Relaxed structures: Ti2Ta2Zn

Films of Ti2Ta2Zn with (100) faces were cut to different thicknesses. Each has the bulk's composition, and bare surfaces. Indices refer to the conventional cell of the ordered crystal (Fmmm). The in-plane lattice was held at the bulk's, and all atoms relaxed.

The (100) surface of Ti2Ta2Zn (Fmmm), 3.5 Å film, relaxed in r2SCAN:
10
Lattice="4.3056 0 0 -2.1528 10.9661 0 0 0 14.7291" pbc="T T F"
Ta 2.153 4.517 6.382
Ta 0 6.45 6.382
Ti 0 2.504 6.556
Ti 2.153 8.462 6.556
Zn 2.153 0 6.778
Zn 0 0 7.951
Ti 2.153 2.504 8.173
Ti 0 8.462 8.173
Ta 0 4.517 8.348
Ta 2.153 6.45 8.348

The (100) surface of Ti2Ta2Zn (Fmmm), 3.5 Å film, relaxed in PBEsol:
10
Lattice="4.3462 0 0 -2.1731 10.9677 0 0 0 14.7291" pbc="T T F"
Ta 2.173 4.538 6.386
Ta 0 6.43 6.386
Ti 0 2.569 6.576
Ti 2.173 8.399 6.576
Zn 2.173 0 6.811
Zn 0 0 7.918
Ti 2.173 2.569 8.153
Ti 0 8.399 8.153
Ta 0 4.538 8.343
Ta 2.173 6.43 8.343

The (100) surface of Ti2Ta2Zn (Fmmm), 3.5 Å film, relaxed in r2SCAN+SOC:
10
Lattice="4.3228 0 0 -2.1614 10.9332 0 0 0 14.7291" pbc="T T F"
Ta 2.161 4.505 6.382
Ta 0 6.428 6.382
Ti 0 2.497 6.556
Ti 2.161 8.436 6.556
Zn 2.161 0 6.783
Zn 0 0 7.946
Ti 2.161 2.497 8.173
Ti 0 8.436 8.173
Ta 0 4.505 8.347
Ta 2.161 6.428 8.347

The (100) surface of Ti2Ta2Zn (Fmmm), 5.2 Å film, relaxed in r2SCAN:
15
Lattice="4.3056 0 0 -2.1528 10.9661 0 0 0 16.4583" pbc="T T F"
Zn 2.153 0 6.42
Ti 0 2.114 6.57
Ti 2.153 8.853 6.57
Ta 2.153 4.361 6.677
Ta 0 6.605 6.677
Zn 0 0 8.229
Ti 2.153 1.975 8.229
Ta 0 4.264 8.229
Ta 2.153 6.702 8.229
Ti 0 8.991 8.229
Ta 2.153 4.361 9.781
Ta 0 6.605 9.781
Ti 0 2.114 9.888
Ti 2.153 8.853 9.888
Zn 2.153 0 10.038

The (100) surface of Ti2Ta2Zn (Fmmm), 5.2 Å film, relaxed in PBEsol:
15
Lattice="4.3462 0 0 -2.1731 10.9677 0 0 0 16.4583" pbc="T T F"
Zn 2.173 0 6.454
Ti 0 2.119 6.639
Ti 2.173 8.849 6.639
Ta 2.173 4.341 6.729
Ta 0 6.627 6.729
Zn 0 0 8.229
Ti 2.173 2 8.229
Ta 0 4.279 8.229
Ta 2.173 6.689 8.229
Ti 0 8.968 8.229
Ta 2.173 4.341 9.73
Ta 0 6.627 9.73
Ti 0 2.119 9.82
Ti 2.173 8.849 9.82
Zn 2.173 0 10.004

The (100) surface of Ti2Ta2Zn (Fmmm), 5.2 Å film, relaxed in r2SCAN+SOC:
15
Lattice="4.3228 0 0 -2.1614 10.9332 0 0 0 16.4583" pbc="T T F"
Zn 2.161 0 6.421
Ti 0 2.111 6.571
Ti 2.161 8.822 6.571
Ta 2.161 4.352 6.674
Ta 0 6.582 6.674
Zn 0 0 8.229
Ti 2.161 1.976 8.229
Ta 0 4.254 8.229
Ta 2.161 6.679 8.229
Ti 0 8.957 8.229
Ta 2.161 4.352 9.784
Ta 0 6.582 9.784
Ti 0 2.111 9.887
Ti 2.161 8.822 9.887
Zn 2.161 0 10.037

The (100) surface of Ti2Ta2Zn (Fmmm), 6.9 Å film, relaxed in r2SCAN:
20
Lattice="4.3056 0 0 -2.1528 10.9661 0 0 0 18.1874" pbc="T T F"
Zn 2.153 0 6.378
Ti 0 2.151 6.423
Ti 2.153 8.815 6.423
Ta 2.153 4.35 6.613
Ta 0 6.616 6.613
Zn 0 0 8.082
Ti 2.153 2.015 8.168
Ti 0 8.951 8.168
Ta 0 4.281 8.254
Ta 2.153 6.685 8.254
Ta 2.153 4.281 9.933
Ta 0 6.685 9.933
Ti 0 2.015 10.019
Ti 2.153 8.951 10.019
Zn 2.153 0 10.105
Ta 0 4.35 11.575
Ta 2.153 6.616 11.575
Zn 0 0 11.809
Ti 2.153 2.151 11.764
Ti 0 8.815 11.764

The (100) surface of Ti2Ta2Zn (Fmmm), 6.9 Å film, relaxed in PBEsol:
20
Lattice="4.3462 0 0 -2.1731 10.9677 0 0 0 18.1874" pbc="T T F"
Zn 2.173 0 6.467
Ti 0 2.154 6.532
Ti 2.173 8.814 6.532
Ta 2.173 4.345 6.669
Ta 0 6.622 6.669
Zn 0 0 8.123
Ti 2.173 2.056 8.215
Ti 0 8.912 8.215
Ta 0 4.299 8.274
Ta 2.173 6.669 8.274
Ta 2.173 4.299 9.914
Ta 0 6.669 9.914
Ti 0 2.056 9.973
Ti 2.173 8.912 9.973
Zn 2.173 0 10.065
Ta 0 4.345 11.519
Ta 2.173 6.622 11.519
Zn 0 0 11.72
Ti 2.173 2.154 11.655
Ti 0 8.814 11.655

The (100) surface of Ti2Ta2Zn (Fmmm), 6.9 Å film, relaxed in r2SCAN+SOC:
20
Lattice="4.3228 0 0 -2.1614 10.9332 0 0 0 18.1874" pbc="T T F"
Zn 2.161 0 6.383
Ti 0 2.147 6.431
Ti 2.161 8.786 6.431
Ta 2.161 4.343 6.614
Ta 0 6.59 6.614
Zn 0 0 8.084
Ti 2.161 2.018 8.173
Ti 0 8.915 8.173
Ta 0 4.269 8.256
Ta 2.161 6.664 8.256
Ta 2.161 4.269 9.932
Ta 0 6.664 9.932
Ti 0 2.018 10.015
Ti 2.161 8.915 10.015
Zn 2.161 0 10.104
Ta 0 4.343 11.574
Ta 2.161 6.59 11.574
Zn 0 0 11.805
Ti 2.161 2.147 11.756
Ti 0 8.786 11.756
